Co5Ni3Al18 (Cm)

The starting structure is Materials Project mp-1229050.

VASP relaxed the atoms and the lattice in PBE, with PBE PAW potentials (Al, Co, Ni_pv), a 520 eV cutoff, Gaussian smearing of 0.1 eV and 7×7×2 k-points along the computed cell's own vectors. The spins are collinear and spin–orbit coupling is left out, so no moment has an orbital part. An atom's moment is the part within a sphere round it, so the atoms' moments needn't add up to the cell's.

Computing times, on virtual CPUs of a shared Intel Xeon server
Method | k-points | Work | Runs | Total CPU time
PBE (VASP) | 7×7×2 | 1 cell of 26 atoms, relaxed | 4 | 5.7 h
A total includes any relaxation, mostly from another method's geometry, and further runs for band edges, spin states, other properties or references, whose cells and meshes can differ.

The PBE formation energy is against the pure elements, each relaxed by the same method, and has no fitted corrections. In a test on known compounds, such values lay typically 0.05 eV per atom from measured enthalpies, and over 0.18 in one case of ten. It doesn't show whether the crystal is stable against other compounds.

The crystal is monoclinic (Cm). Its 26-atom cell in JSON:
{"lattice_angstrom": [[6.0648, -2.0289, -0.0074], [6.0648, 2.0289, -0.0074], [-4.1719, 0.0, 14.7004]], "species": ["Al", "Al", "Al", "Al", "Al", "Al", "Al", "Al", "Al", "Al", "Al", "Al", "Al", "Al", "Al", "Al", "Al", "Al", "Co", "Co", "Co", "Co", "Co", "Ni", "Ni", "Ni"], "fractional": [[0.3207, 0.3207, 0.7281], [0.3188, 0.3188, 0.2279], [0.6814, 0.6814, 0.7732], [0.6812, 0.6812, 0.2712], [0.4955, 0.4955, 0.633], [0.4959, 0.4959, 0.1317], [0.5039, 0.5039, 0.8716], [0.5042, 0.5042, 0.368], [0.6997, 0.6997, 0.5957], [0.6976, 0.6976, 0.0918], [0.2942, 0.2942, 0.903], [0.3002, 0.3002, 0.4049], [0.0042, 0.0042, 0.7533], [0.9997, 0.9997, 0.2497], [0.0983, 0.0983, 0.9711], [0.0953, 0.0953, 0.4728], [0.9048, 0.9048, 0.5278], [0.9042, 0.9042, 0.0248], [0.1132, 0.1132, 0.6449], [0.1135, 0.1135, 0.1454], [0.8864, 0.8864, 0.8547], [0.8869, 0.8869, 0.3552], [0.7059, 0.7059, 0.9365], [0.7065, 0.7065, 0.4369], [0.2931, 0.2931, 0.5628], [0.2948, 0.2948, 0.0639]]}

Spin moments in μB, in the same order of atoms:
PBE: 0.00 0.00 0.00 0.00 0.00 0.00 0.00 0.00 0.00 0.00 0.00 0.00 0.00 0.00 0.00 0.00 0.00 0.00 0.00 0.00 0.00 0.00 0.00 0.00 0.00 0.00

Property | Method and value
Net spin moment of the 26-atom cell | PBE gives 0.00 μB
Formation energy | PBE gives −0.480 eV/atom
Volume | PBE gives 13.91 Å³ per atom

In PBE the state given has no atom with a moment of 0.1 μB or more, and no gap or one of under 0.1 eV. Its spins started with sizes of 2.5 μB on Co and 1.5 μB on Ni. The crystal was first relaxed from a start with parallel spins, and two other patterns of signs were then tried at that geometry. Both ended with much the same moments as the first. An order that wasn't tried may lie lower. The relaxation kept the symmetry of the atoms and their starting spins. Any distortions of under 0.02 Å were then averaged out.